Relaxed structures: ThCdNAs

A uniaxial stress strained ThCdNAs along [11-20]. Positive strain is tensile. Indices refer to the conventional cell of the ordered crystal (R-3m). The atoms and the rest of the lattice relaxed, so that the only stress is the imposed one.

ThCdNAs (R-3m), relaxed in revPBE0+SOC:
{"group": "R-3m", "cell": {"a": 4.199, "c": 33.108}, "sites": [["As", "6c", 0, 0, 0.393], ["Cd", "6c", 0, 0, 0.3037], ["N", "6c", 0, 0, 0.1932], ["Th", "6c", 0, 0, 0.1243]]}

ThCdNAs (R-3m), -1.5% uniaxial strain along [11-20], relaxed in HSE06:
{"group": "C2/m", "cell": {"a": 7.288, "b": 4.123, "c": 11.282, "beta": 102.41}, "sites": [["As", "4i", 0.1068, 0.5, 0.8211], ["Cd", "4i", 0.1932, 0.5, 0.0878], ["N", "4i", 0.1925, 0, 0.5798], ["Th", "4i", 0.124, 0, 0.3722]]}

ThCdNAs (R-3m), -1.5% uniaxial strain along [11-20], relaxed in PBEsol:
{"group": "C2/m", "cell": {"a": 7.227, "b": 4.087, "c": 11.16, "beta": 102.37}, "sites": [["As", "4i", 0.1068, 0.5, 0.8198], ["Cd", "4i", 0.1922, 0.5, 0.0858], ["N", "4i", 0.1926, 0, 0.581], ["Th", "4i", 0.1232, 0, 0.3702]]}

ThCdNAs (R-3m), -1.5% uniaxial strain along [11-20], relaxed in r2SCAN:
{"group": "C2/m", "cell": {"a": 7.3, "b": 4.129, "c": 11.309, "beta": 102.4}, "sites": [["As", "4i", 0.1071, 0.5, 0.8216], ["Cd", "4i", 0.1928, 0.5, 0.0868], ["N", "4i", 0.1925, 0, 0.58], ["Th", "4i", 0.1236, 0, 0.3713]]}

ThCdNAs (R-3m), -1.5% uniaxial strain along [11-20], relaxed in r2SCAN+rVV10:
{"group": "C2/m", "cell": {"a": 7.271, "b": 4.113, "c": 11.252, "beta": 102.39}, "sites": [["As", "4i", 0.1072, 0.5, 0.8214], ["Cd", "4i", 0.1924, 0.5, 0.0861], ["N", "4i", 0.1926, 0, 0.5807], ["Th", "4i", 0.1234, 0, 0.3706]]}

ThCdNAs (R-3m), -1.5% uniaxial strain along [11-20], relaxed in revPBE0+SOC:
{"group": "C2/m", "cell": {"a": 7.311, "b": 4.136, "c": 11.34, "beta": 102.41}, "sites": [["As", "4i", 0.1066, 0.5, 0.8209], ["Cd", "4i", 0.1934, 0.5, 0.0882], ["N", "4i", 0.1925, 0, 0.5797], ["Th", "4i", 0.1242, 0, 0.3727]]}

ThCdNAs (R-3m), -0.75% uniaxial strain along [11-20], relaxed in HSE06:
{"group": "C2/m", "cell": {"a": 7.268, "b": 4.154, "c": 11.262, "beta": 102.41}, "sites": [["As", "4i", 0.107, 0.5, 0.8212], ["Cd", "4i", 0.1947, 0.5, 0.0881], ["N", "4i", 0.1929, 0, 0.5798], ["Th", "4i", 0.124, 0, 0.3722]]}

ThCdNAs (R-3m), -0.75% uniaxial strain along [11-20], relaxed in PBEsol:
{"group": "C2/m", "cell": {"a": 7.207, "b": 4.118, "c": 11.141, "beta": 102.41}, "sites": [["As", "4i", 0.1067, 0.5, 0.8199], ["Cd", "4i", 0.1939, 0.5, 0.0862], ["N", "4i", 0.1932, 0, 0.581], ["Th", "4i", 0.1233, 0, 0.3702]]}

ThCdNAs (R-3m), -0.75% uniaxial strain along [11-20], relaxed in r2SCAN:
{"group": "C2/m", "cell": {"a": 7.28, "b": 4.161, "c": 11.288, "beta": 102.4}, "sites": [["As", "4i", 0.1072, 0.5, 0.8217], ["Cd", "4i", 0.1943, 0.5, 0.0872], ["N", "4i", 0.1929, 0, 0.58], ["Th", "4i", 0.1237, 0, 0.3713]]}

ThCdNAs (R-3m), -0.75% uniaxial strain along [11-20], relaxed in r2SCAN+rVV10:
{"group": "C2/m", "cell": {"a": 7.251, "b": 4.144, "c": 11.232, "beta": 102.41}, "sites": [["As", "4i", 0.1072, 0.5, 0.8215], ["Cd", "4i", 0.194, 0.5, 0.0865], ["N", "4i", 0.1931, 0, 0.5807], ["Th", "4i", 0.1235, 0, 0.3706]]}

ThCdNAs (R-3m), -0.75% uniaxial strain along [11-20], relaxed in revPBE0+SOC:
{"group": "C2/m", "cell": {"a": 7.292, "b": 4.167, "c": 11.32, "beta": 102.4}, "sites": [["As", "4i", 0.1068, 0.5, 0.821], ["Cd", "4i", 0.1948, 0.5, 0.0886], ["N", "4i", 0.1929, 0, 0.5797], ["Th", "4i", 0.1242, 0, 0.3727]]}

ThCdNAs (R-3m), +0.75% uniaxial strain along [11-20], relaxed in HSE06:
{"group": "C2/m", "cell": {"a": 7.23, "b": 4.217, "c": 11.222, "beta": 102.41}, "sites": [["As", "4i", 0.1072, 0.5, 0.8214], ["Cd", "4i", 0.1976, 0.5, 0.0888], ["N", "4i", 0.1936, 0, 0.5798], ["Th", "4i", 0.1241, 0, 0.3722]]}

ThCdNAs (R-3m), +0.75% uniaxial strain along [11-20], relaxed in PBEsol:
{"group": "C2/m", "cell": {"a": 7.167, "b": 4.18, "c": 11.103, "beta": 102.47}, "sites": [["As", "4i", 0.1066, 0.5, 0.8201], ["Cd", "4i", 0.1971, 0.5, 0.0868], ["N", "4i", 0.1942, 0, 0.5811], ["Th", "4i", 0.1235, 0, 0.3702]]}

ThCdNAs (R-3m), +0.75% uniaxial strain along [11-20], relaxed in r2SCAN:
{"group": "C2/m", "cell": {"a": 7.242, "b": 4.224, "c": 11.247, "beta": 102.4}, "sites": [["As", "4i", 0.1073, 0.5, 0.8218], ["Cd", "4i", 0.1974, 0.5, 0.0878], ["N", "4i", 0.1937, 0, 0.5799], ["Th", "4i", 0.1238, 0, 0.3714]]}

ThCdNAs (R-3m), +0.75% uniaxial strain along [11-20], relaxed in r2SCAN+rVV10:
{"group": "C2/m", "cell": {"a": 7.212, "b": 4.207, "c": 11.192, "beta": 102.42}, "sites": [["As", "4i", 0.1072, 0.5, 0.8217], ["Cd", "4i", 0.1972, 0.5, 0.0871], ["N", "4i", 0.194, 0, 0.5806], ["Th", "4i", 0.1236, 0, 0.3706]]}

ThCdNAs (R-3m), +0.75% uniaxial strain along [11-20], relaxed in revPBE0+SOC:
{"group": "C2/m", "cell": {"a": 7.254, "b": 4.23, "c": 11.279, "beta": 102.37}, "sites": [["As", "4i", 0.1072, 0.5, 0.8212], ["Cd", "4i", 0.1977, 0.5, 0.0892], ["N", "4i", 0.1935, 0, 0.5796], ["Th", "4i", 0.1243, 0, 0.3728]]}

ThCdNAs (R-3m), +1.5% uniaxial strain along [11-20], relaxed in HSE06:
{"group": "C2/m", "cell": {"a": 7.212, "b": 4.248, "c": 11.203, "beta": 102.4}, "sites": [["As", "4i", 0.1074, 0.5, 0.8215], ["Cd", "4i", 0.1991, 0.5, 0.0891], ["N", "4i", 0.1939, 0, 0.5797], ["Th", "4i", 0.1241, 0, 0.3723]]}

ThCdNAs (R-3m), +1.5% uniaxial strain along [11-20], relaxed in PBEsol:
{"group": "C2/m", "cell": {"a": 7.148, "b": 4.212, "c": 11.085, "beta": 102.49}, "sites": [["As", "4i", 0.1064, 0.5, 0.8202], ["Cd", "4i", 0.1988, 0.5, 0.0871], ["N", "4i", 0.1946, 0, 0.581], ["Th", "4i", 0.1235, 0, 0.3702]]}

ThCdNAs (R-3m), +1.5% uniaxial strain along [11-20], relaxed in r2SCAN:
{"group": "C2/m", "cell": {"a": 7.223, "b": 4.255, "c": 11.227, "beta": 102.39}, "sites": [["As", "4i", 0.1074, 0.5, 0.822], ["Cd", "4i", 0.1989, 0.5, 0.0882], ["N", "4i", 0.194, 0, 0.5799], ["Th", "4i", 0.1239, 0, 0.3714]]}

ThCdNAs (R-3m), +1.5% uniaxial strain along [11-20], relaxed in r2SCAN+rVV10:
{"group": "C2/m", "cell": {"a": 7.193, "b": 4.238, "c": 11.173, "beta": 102.42}, "sites": [["As", "4i", 0.1072, 0.5, 0.8218], ["Cd", "4i", 0.1988, 0.5, 0.0875], ["N", "4i", 0.1943, 0, 0.5806], ["Th", "4i", 0.1237, 0, 0.3707]]}

ThCdNAs (R-3m), +1.5% uniaxial strain along [11-20], relaxed in revPBE0+SOC:
{"group": "C2/m", "cell": {"a": 7.236, "b": 4.262, "c": 11.259, "beta": 102.36}, "sites": [["As", "4i", 0.1074, 0.5, 0.8214], ["Cd", "4i", 0.1991, 0.5, 0.0895], ["N", "4i", 0.1937, 0, 0.5795], ["Th", "4i", 0.1242, 0, 0.3728]]}

ThCdNAs (R-3m), +1.5% uniaxial strain along [11-20], other dimensions held, relaxed in HSE06:
{"group": "C2/m", "cell": {"a": 7.25, "b": 4.248, "c": 11.242, "beta": 102.41}, "sites": [["As", "4i", 0.1074, 0.5, 0.8215], ["Cd", "4i", 0.1985, 0.5, 0.0895], ["N", "4i", 0.1935, 0, 0.5793], ["Th", "4i", 0.1242, 0, 0.3727]]}

ThCdNAs (R-3m), +1.5% uniaxial strain along [11-20], other dimensions held, relaxed in PBEsol:
{"group": "C2/m", "cell": {"a": 7.187, "b": 4.212, "c": 11.122, "beta": 102.44}, "sites": [["As", "4i", 0.1065, 0.5, 0.8202], ["Cd", "4i", 0.1982, 0.5, 0.0875], ["N", "4i", 0.1941, 0, 0.5807], ["Th", "4i", 0.1237, 0, 0.3706]]}

ThCdNAs (R-3m), +1.5% uniaxial strain along [11-20], other dimensions held, relaxed in r2SCAN:
{"group": "C2/m", "cell": {"a": 7.261, "b": 4.255, "c": 11.267, "beta": 102.41}, "sites": [["As", "4i", 0.1075, 0.5, 0.822], ["Cd", "4i", 0.1982, 0.5, 0.0886], ["N", "4i", 0.1936, 0, 0.5795], ["Th", "4i", 0.124, 0, 0.3719]]}

ThCdNAs (R-3m), +1.5% uniaxial strain along [11-20], other dimensions held, relaxed in r2SCAN+rVV10:
{"group": "C2/m", "cell": {"a": 7.232, "b": 4.238, "c": 11.212, "beta": 102.42}, "sites": [["As", "4i", 0.1073, 0.5, 0.8218], ["Cd", "4i", 0.1981, 0.5, 0.0878], ["N", "4i", 0.1939, 0, 0.5802], ["Th", "4i", 0.1238, 0, 0.3711]]}

ThCdNAs (R-3m), +1.5% uniaxial strain along [11-20], other dimensions held, relaxed in revPBE0+SOC:
{"group": "C2/m", "cell": {"a": 7.272, "b": 4.262, "c": 11.3, "beta": 102.39}, "sites": [["As", "4i", 0.1075, 0.5, 0.8214], ["Cd", "4i", 0.1985, 0.5, 0.09], ["N", "4i", 0.1934, 0, 0.5791], ["Th", "4i", 0.1243, 0, 0.3733]]}
